Relaxed structures: RhPd7

In RhPd7, every Pd atom was replaced by Li or Zn. Each began in the structure of RhPd7, and the atoms and the lattice relaxed within its symmetry.

RhPd7 (Fm-3m), relaxed in PBEsol (VASP):
{"group": "Fm-3m", "cell": {"a": 7.722}, "sites": [["Pd", "4b", 0, 0, 0.5], ["Pd", "24d", 0, 0.25, 0.25], ["Rh", "4a", 0, 0, 0]]}

RhPd7 (Fm-3m), relaxed in LDA (GPAW):
{"group": "Fm-3m", "cell": {"a": 7.659}, "sites": [["Pd", "4b", 0, 0, 0.5], ["Pd", "24d", 0, 0.25, 0.25], ["Rh", "4a", 0, 0, 0]]}

RhPd7 (Fm-3m), relaxed in SG4 (VASP):
{"group": "Fm-3m", "cell": {"a": 7.719}, "sites": [["Pd", "4b", 0, 0, 0.5], ["Pd", "24d", 0, 0.25, 0.25], ["Rh", "4a", 0, 0, 0]]}

RhLi7 (Fm-3m), relaxed in SG4 (VASP):
{"group": "Fm-3m", "cell": {"a": 7.883}, "sites": [["Li", "4b", 0, 0, 0.5], ["Li", "24d", 0, 0.25, 0.25], ["Rh", "4a", 0, 0, 0]]}

RhLi7 (Fm-3m), relaxed in LDA (SIESTA):
{"group": "Fm-3m", "cell": {"a": 7.731}, "sites": [["Li", "4b", 0, 0, 0.5], ["Li", "24d", 0, 0.25, 0.25], ["Rh", "4a", 0, 0, 0]]}

RhZn7 (Fm-3m), relaxed in PBEsol (VASP):
{"group": "Fm-3m", "cell": {"a": 7.576}, "sites": [["Rh", "4a", 0, 0, 0], ["Zn", "4b", 0, 0, 0.5], ["Zn", "24d", 0, 0.25, 0.25]]}

RhZn7 (Fm-3m), relaxed in LDA (GPAW):
{"group": "Fm-3m", "cell": {"a": 7.466}, "sites": [["Rh", "4a", 0, 0, 0], ["Zn", "4b", 0, 0, 0.5], ["Zn", "24d", 0, 0.25, 0.25]]}

RhZn7 (Fm-3m), relaxed in SG4 (VASP):
{"group": "Fm-3m", "cell": {"a": 7.58}, "sites": [["Rh", "4a", 0, 0, 0], ["Zn", "4b", 0, 0, 0.5], ["Zn", "24d", 0, 0.25, 0.25]]}

RhZn7 (Fm-3m), held on the lattice of RhPd7, relaxed in PBEsol (VASP):
{"group": "Fm-3m", "cell": {"a": 7.722}, "sites": [["Rh", "4a", 0, 0, 0], ["Zn", "4b", 0, 0, 0.5], ["Zn", "24d", 0, 0.25, 0.25]]}

RhZn7 (Fm-3m), held on the lattice of RhPd7, relaxed in SG4 (VASP):
{"group": "Fm-3m", "cell": {"a": 7.719}, "sites": [["Rh", "4a", 0, 0, 0], ["Zn", "4b", 0, 0, 0.5], ["Zn", "24d", 0, 0.25, 0.25]]}

RhZn7 (Fm-3m), held on the lattice of RhPd7, relaxed in LDA (SIESTA):
{"group": "Fm-3m", "cell": {"a": 7.65}, "sites": [["Rh", "4a", 0, 0, 0], ["Zn", "4b", 0, 0, 0.5], ["Zn", "24d", 0, 0.25, 0.25]]}
